Mn3Pt12Cu (P4/mmm)

The starting structure is a calculated one from the Alexandria database (agm005872175).

Method
The geometry is from r2SCAN (our DFT code, 500 eV cutoff) under symmetry constraints. Values from the hybrid HSE06 (our DFT code) and PBEsol (our DFT code) follow a separate relaxation.

Computing times, on virtual CPUs of a shared AMD EPYC server
Method | k-points | One run
r2SCAN (our DFT code) | 8×8×2 | 2.2 min on 2 CPUs
PBEsol (our DFT code) | 8×8×2 | 65 s on 2 CPUs
MN15-L (VASP) | 8×8×2 | not given
r2SCAN+rVV10 (our DFT code) | 8×8×2 | 67 s on 2 CPUs
HSE06 (our DFT code) | 8×8×2 | 89 s on 16 CPUs
PBEsol+DMFT (w2dynamics) | 10×10×2 | not given
One run is the wall time to compute the 16-atom cell from scratch, at fixed geometry with those k-points, plus any analysis of its bands, orbitals and charges, which differs between methods. DMFT's k-points and times are for primitive cells, which can have fewer atoms, and one run covers its bands and all the iterations of its loop.

The formation energy's elemental references include antiferromagnetic fcc Mn. HSE06 tends to make a metal's bands too wide and its moments too large, so a GGA is often nearer to measurement. Bulk Mn3Pt12Cu was computed with parallel spins. At its relaxed geometry under PBEsol, the lower of two antiparallel starts ends within 15 meV per magnetic atom, so the true order is left open.

Structure
The crystal is tetragonal (P4/mmm). Its primitive cell in extended XYZ format, in Å:
16
Lattice="3.8956 0 0 0 3.8956 0 0 0 15.5988" pbc="T T T"
Mn 0 0 0
Mn 0 0 3.928
Mn 0 0 11.671
Cu 0 0 7.799
Pt 1.948 1.948 0
Pt 1.948 1.948 7.799
Pt 1.948 1.948 3.919
Pt 1.948 1.948 11.68
Pt 0 1.948 1.961
Pt 0 1.948 13.638
Pt 1.948 0 1.961
Pt 1.948 0 13.638
Pt 0 1.948 5.876
Pt 0 1.948 9.723
Pt 1.948 0 5.876
Pt 1.948 0 9.723

Properties
Formation energy (eV/atom): r2SCAN gives −0.426, HSE06 gives −0.491, PBEsol gives −0.266
Spin moment per atom (μB): r2SCAN gives 0.84, HSE06 gives 0.96, PBEsol gives 0.78
Volume per atom (Å³): r2SCAN gives 14.79, HSE06 gives 14.87, PBEsol gives 14.43
Bulk modulus (GPa): r2SCAN gives 232, PBEsol gives 252

It has no band gap in r2SCAN, and the states at the Fermi level are mainly Pt d. It has none in HSE06 either. Dynamical mean-field theory (PBEsol+DMFT in w2dynamics; U = 6 eV and J = 0.76 eV on Mn d) describes the paramagnet at 600 K. Such results depend on U and J. The paramagnet is a metal whose carriers scatter off the localised d electrons of Mn, so no mass enhancement is given. It has unscreened d moments of up to 4.0 μB.

Stability
At 0 K, PBEsol finds no imaginary vibration at the zone centre.